Relaxed structures: YAlN2

The Al and Y atoms of YAlN2 were arranged in different patterns on the sites that they share. All patterns used one cell of 16 atoms with 8 of these sites, and the atoms and the lattice relaxed.

YAlN2 (P-4m2), Pm order with 67% unlike pairs, relaxed in PBE (VASP):
{"group": "P-4m2", "cell": {"a": 3.43, "c": 4.83}, "sites": [["Al", "1a", 0, 0, 0], ["N", "2g", 0, 0.5, 0.7958], ["Y", "1c", 0.5, 0.5, 0.5]]}

YAlN2 (Cm), Pm order with 50% unlike pairs, relaxed in PBE (VASP):
{"group": "Cm", "cell": {"a": 5.907, "b": 3.413, "c": 6.042, "beta": 108.68}, "sites": [["Al", "2a", 0.4967, 0.5, 0.9923], ["N", "2a", 0.3633, 0, 0.0946], ["N", "2a", 0.3882, 0.5, 0.662], ["Y", "2a", 0.0018, 0.5, 0.5011]]}
